Relaxed structures: TaNb3N4

One point defect at a time was put into TaNb3N4: N vacancy (next to 4 Nb and 2 Ta); N interstitial; C interstitial. The perfect cell has 32 atoms. Its lattice was held, and the atoms relaxed.

TaNb3N4 (Pmm2), relaxed in LDA (VASP):
{"group": "Pmm2", "cell": {"a": 2.918, "b": 5.692, "c": 5.056}, "sites": [["N", "2g", 0, 0.2511, 0.6684], ["N", "2h", 0.5, 0.2502, 0.1652], ["Nb", "1a", 0, 0, 0.3331], ["Nb", "1b", 0, 0.5, 0.3325], ["Nb", "1c", 0.5, 0, 0.8332], ["Ta", "1d", 0.5, 0.5, 0.834]]}

A neutral N vacancy (next to 4 Nb and 2 Ta) in TaNb3N4 (Pmm2), 32-atom cell, relaxed in LDA (VASP):
31
Lattice="0 5.6922 5.0565 0 -5.6922 5.0565 5.8367 0 5.0565" pbc="T T T"
Nb 0 0 1.677
N 0 -1.43 3.382
N 0 1.417 3.377
Ta 1.458 -2.845 4.217
Nb 1.46 -0.003 4.213
Nb 4.377 0.012 4.215
Ta 1.464 2.83 4.223
N 1.463 -4.267 5.892
N 1.456 -1.422 5.899
N 4.385 -1.425 5.88
N 1.465 1.426 5.892
N 4.373 1.425 5.892
N 1.452 4.267 5.88
Nb 0 -2.852 6.742
Nb 2.912 -2.841 6.742
Nb 0 0.012 6.732
Nb 2.913 -0.005 6.744
Nb 0 2.848 6.733
Nb 2.924 2.851 6.742
N 2.918 -4.263 8.44
N 2.91 -1.43 8.434
N 0 1.439 8.431
N 2.919 1.429 8.44
N 2.927 4.262 8.434
Ta 4.378 -2.845 9.273
Nb 1.459 0.012 9.272
Nb 4.377 -0.003 9.269
Ta 4.373 2.83 9.28
N 4.371 1.426 10.948
N 4.381 -1.422 10.955
Nb 2.923 -0.005 11.801

A neutral N interstitial in TaNb3N4 (Pmm2), 32-atom cell, relaxed in LDA (VASP):
33
Lattice="0 5.6922 5.0565 0 -5.6922 5.0565 5.8367 0 5.0565" pbc="T T T"
Ta 1.399 -2.846 4.21
Nb 1.398 0.008 4.206
Nb 4.244 0.038 4.247
Ta 1.515 2.818 4.253
N 1.442 -1.421 5.828
N 1.421 -4.262 5.896
N 4.324 -1.42 5.887
N 1.421 1.427 5.897
N 4.342 1.43 5.896
N 1.44 4.272 5.887
Nb 2.889 -2.842 6.738
Nb 2.89 0.006 6.741
Nb 5.8 0.006 6.722
Nb 2.874 2.85 6.738
N 0.627 -1.42 8.22
N 2.88 -4.257 8.433
N 2.973 -1.425 8.441
N 5.8 -1.427 8.41
N 2.884 1.436 8.433
N 5.8 1.469 8.43
N 2.79 4.267 8.441
Ta 4.364 -2.846 9.267
Nb 1.519 0.038 9.303
Nb 4.365 0.008 9.262
Ta 4.248 2.818 9.31
N 4.322 -1.421 10.884
N 4.343 1.427 10.953
Nb 5.8 -2.818 11.801
Nb 2.874 0.006 11.797
Nb 5.8 -0.022 11.807
Nb 5.8 2.847 11.776
N 5.136 -1.421 13.276
N 5.8 1.404 13.485

A neutral C interstitial in TaNb3N4 (Pmm2), 32-atom cell, relaxed in LDA (VASP):
33
Lattice="0 5.6922 5.0565 0 -5.6922 5.0565 5.8367 0 5.0565" pbc="T T T"
Nb 0.039 0.005 1.684
N 0.045 1.425 3.369
Ta 1.419 -2.867 4.239
Nb 1.413 0.033 4.233
Ta 1.52 2.847 4.197
Nb 4.52 0.044 4.262
N 1.487 4.27 5.811
N 1.494 -4.258 5.895
N 1.481 -1.42 5.874
N 4.443 -1.421 5.904
N 1.493 1.425 5.894
N 4.419 1.439 5.909
Nb 0.037 -2.84 6.738
Nb 2.96 -2.841 6.723
Nb 0.037 0.003 6.741
Nb 2.96 0.002 6.724
Nb 2.946 2.845 6.713
Nb 0.039 2.851 6.738
N 2.254 4.277 8.145
C 3.537 4.277 8.326
N 2.961 -4.276 8.433
N 0.125 -1.426 8.439
N 2.958 -1.427 8.408
N 5.765 -1.426 8.446
N 0.047 1.447 8.428
N 2.959 1.456 8.433
Nb 1.52 0.008 9.249
Ta 4.391 -2.842 9.267
Nb 4.389 0.006 9.262
Ta 4.516 2.811 9.323
N 4.402 -1.42 10.906
N 4.418 1.42 10.968
Nb 2.946 0.01 11.77
